Relaxed structures: Pb4SnS3Se2

Films of Pb4SnS3Se2 were cut with (010) or (100) faces. Each has the bulk's composition, and bare surfaces. Indices refer to the conventional cell of the ordered crystal (Imm2). The in-plane lattice was held at the bulk's, and all atoms relaxed.

The (010) surface of Pb4SnS3Se2 (Imm2), 11.9 Å film, relaxed in HSE06:
40
Lattice="21.3025 0 0 0 4.251 0 0 0 21.9452" pbc="T T F"
Se 4.401 0 6.076
Pb 1.964 2.126 6.126
Se 21.222 0 6.163
Pb 6.426 2.126 6.185
Sn 18.893 2.126 6.401
S 8.71 0 6.73
Pb 10.677 2.126 6.699
S 17.072 0 6.807
Pb 14.845 2.126 6.792
S 12.882 0 6.924
S 2.203 2.126 8.828
Pb 4.19 0 8.927
S 6.42 2.126 8.876
S 19.323 2.126 8.922
Pb 21.291 0 9.004
Sn 8.263 0 9.228
Pb 17.196 0 9.507
Se 10.583 2.126 9.505
Pb 12.695 0 9.623
Se 15.073 2.126 9.605
Se 4.422 0 12.34
Pb 2.043 2.126 12.322
Se 21.234 0 12.44
Pb 6.545 2.126 12.439
Sn 18.914 2.126 12.717
Pb 10.64 2.126 12.942
S 8.671 0 13.023
Pb 14.841 2.126 13.018
S 12.855 0 13.118
S 17.072 0 13.069
S 2.231 2.126 15.021
S 6.421 2.126 15.138
Pb 0.026 0 15.246
Pb 4.193 0 15.154
S 19.361 2.126 15.216
Sn 8.241 0 15.544
Pb 12.615 0 15.819
Pb 17.077 0 15.761
Se 10.57 2.126 15.782
Se 15.052 2.126 15.869

The (010) surface of Pb4SnS3Se2 (Imm2), 11.9 Å film, relaxed in PBEsol:
40
Lattice="21.0501 0 0 0 4.2029 0 0 0 21.9452" pbc="T T F"
Se 4.28 0 6.193
Se 20.917 0 6.277
Pb 2.017 2.101 6.35
Pb 6.393 2.101 6.406
Sn 18.776 2.101 6.551
Pb 10.601 2.101 6.744
S 8.534 0 6.794
S 16.818 0 6.829
Pb 14.742 2.101 6.818
S 12.67 0 6.899
Pb 4.197 0 9.092
S 2.13 2.101 9.082
S 6.287 2.101 9.117
S 19.046 2.101 9.135
Pb 0.027 0 9.161
Sn 8.252 0 9.353
Pb 12.592 0 9.639
Pb 17.007 0 9.557
Se 10.396 2.101 9.577
Se 14.82 2.101 9.664
Se 4.295 0 12.281
Pb 2.067 2.101 12.306
Se 20.921 0 12.368
Pb 6.482 2.101 12.388
Sn 18.777 2.101 12.592
S 8.521 0 12.81
S 16.812 0 12.829
Pb 10.552 2.101 12.784
S 12.655 0 12.864
Pb 14.722 2.101 12.854
S 2.144 2.101 15.046
Pb 4.217 0 15.127
S 6.293 2.101 15.117
Pb 0.076 0 15.201
S 19.059 2.101 15.151
Sn 8.251 0 15.394
Pb 16.918 0 15.539
Pb 12.542 0 15.595
Se 10.392 2.101 15.668
Se 14.805 2.101 15.752

The (010) surface of Pb4SnS3Se2 (Imm2), 11.9 Å film, relaxed in r2SCAN:
40
Lattice="21.3146 0 0 0 4.256 0 0 0 21.9452" pbc="T T F"
Se 4.41 0 6.077
Pb 1.957 2.128 6.118
Se 21.235 0 6.166
Pb 6.429 2.128 6.172
Sn 18.887 2.128 6.396
Pb 10.682 2.128 6.713
S 8.717 0 6.764
S 17.086 0 6.837
Pb 14.849 2.128 6.808
S 12.892 0 6.957
S 2.207 2.128 8.833
Pb 4.189 0 8.941
S 6.424 2.128 8.878
S 19.339 2.128 8.919
Pb 21.303 0 9.019
Sn 8.252 0 9.261
Se 10.587 2.128 9.529
Pb 17.222 0 9.552
Se 15.094 2.128 9.63
Pb 12.7 0 9.671
Se 4.436 0 12.315
Pb 2.043 2.128 12.275
Se 21.244 0 12.416
Pb 6.565 2.128 12.393
Sn 18.909 2.128 12.684
Pb 10.645 2.128 12.926
S 8.682 0 13.026
Pb 14.847 2.128 13.004
S 12.864 0 13.112
S 17.081 0 13.067
S 2.235 2.128 14.988
Pb 4.191 0 15.137
S 6.429 2.128 15.108
Pb 0.024 0 15.232
S 19.374 2.128 15.182
Sn 8.23 0 15.55
Pb 12.614 0 15.828
Pb 17.086 0 15.773
Se 10.578 2.128 15.78
Se 15.067 2.128 15.868

The (100) surface of Pb4SnS3Se2 (Imm2), 8.4 Å film, relaxed in HSE06:
40
Lattice="6.0313 0 0 0 21.3025 0 0 0 19.304" pbc="T T F"
Pb 3.016 2.092 6.382
Se 0 14.939 6.436
Pb 3.016 6.454 6.462
Se 0 10.541 6.451
Pb 3.016 10.651 6.514
Pb 3.016 14.943 6.463
Sn 3.016 19.112 6.501
S 0 2.141 6.581
S 0 6.451 6.613
S 0 19.192 6.595
S 3.016 8.499 8.227
S 3.016 12.807 8.23
S 3.016 17.113 8.175
Pb 0 0.004 8.334
Pb 0 4.224 8.337
Se 3.016 4.239 8.273
Sn 0 8.447 8.269
Pb 0 12.781 8.306
Pb 0 17.134 8.334
Se 3.016 21.262 8.26
Pb 3.016 2.13 10.998
Pb 3.016 6.483 10.97
Se 0 10.61 11.044
Pb 3.016 10.655 10.97
Se 0 14.89 11.031
Pb 3.016 14.876 10.967
Sn 3.016 19.098 11.035
S 0 2.156 11.074
S 0 6.462 11.129
S 0 19.15 11.077
S 3.016 8.541 12.709
S 3.016 12.792 12.723
S 3.016 17.103 12.691
Pb 0 0 12.79
Pb 0 4.291 12.841
Sn 0 8.461 12.803
Pb 0 17.105 12.842
Se 3.016 4.287 12.868
Pb 0 12.744 12.922
Se 3.016 21.192 12.853

The (100) surface of Pb4SnS3Se2 (Imm2), 8.4 Å film, relaxed in PBEsol:
40
Lattice="5.9634 0 0 0 21.0501 0 0 0 19.304" pbc="T T F"
Pb 2.982 2.061 6.501
Se 0 10.414 6.486
Se 0 14.774 6.453
S 0 2.111 6.592
S 0 6.367 6.648
Pb 2.982 6.379 6.58
Pb 2.982 10.52 6.634
Pb 2.982 14.781 6.596
Sn 2.982 18.882 6.648
S 0 18.966 6.615
Pb 0 12.631 8.348
Pb 0 0.013 8.384
Pb 0 4.174 8.392
Se 2.982 4.187 8.408
Sn 0 8.343 8.35
S 2.982 8.401 8.39
S 2.982 12.658 8.369
Pb 0 16.927 8.394
S 2.982 16.905 8.377
Se 2.982 21.009 8.431
S 0 2.133 10.935
S 0 6.38 10.927
Pb 2.982 6.402 10.91
Se 0 10.484 10.873
Pb 2.982 10.538 10.92
Se 0 14.712 10.896
Pb 2.982 14.699 10.912
S 0 18.926 10.914
Pb 2.982 2.106 10.956
Sn 2.982 18.868 10.954
Pb 0 4.256 12.708
Sn 0 8.357 12.656
S 2.982 8.441 12.689
S 2.982 12.636 12.712
Pb 0 16.904 12.724
S 2.982 16.892 12.656
Pb 0 21.045 12.67
Pb 0 12.586 12.803
Se 2.982 20.939 12.818
Se 2.982 4.249 12.851

The (100) surface of Pb4SnS3Se2 (Imm2), 8.4 Å film, relaxed in r2SCAN:
40
Lattice="6.0378 0 0 0 21.3146 0 0 0 19.304" pbc="T T F"
Pb 3.019 2.095 6.373
Pb 3.019 6.458 6.455
Se 0 10.546 6.468
Pb 3.019 10.663 6.512
Se 0 14.948 6.459
Pb 3.019 14.947 6.462
Sn 3.019 19.117 6.498
S 0 2.146 6.605
S 0 6.453 6.627
S 0 19.204 6.61
S 3.019 8.507 8.234
S 3.019 12.813 8.247
S 3.019 17.115 8.183
Se 3.019 4.244 8.27
Sn 0 8.45 8.282
Pb 0 12.787 8.332
Se 3.019 21.272 8.252
Pb 0 0.005 8.365
Pb 0 4.231 8.372
Pb 0 17.145 8.363
Pb 3.019 6.488 10.941
Pb 3.019 10.663 10.939
Pb 3.019 14.888 10.932
Pb 3.019 2.13 10.972
Se 0 14.901 11.034
Sn 3.019 19.108 11.022
S 0 2.156 11.057
S 0 6.458 11.121
Se 0 10.614 11.052
S 0 19.165 11.07
S 3.019 8.546 12.694
S 3.019 12.803 12.699
S 3.019 17.111 12.677
Pb 0 0.005 12.792
Pb 0 4.289 12.842
Se 3.019 4.29 12.845
Sn 0 8.459 12.806
Pb 0 17.116 12.849
Se 3.019 21.204 12.836
Pb 0 12.752 12.931
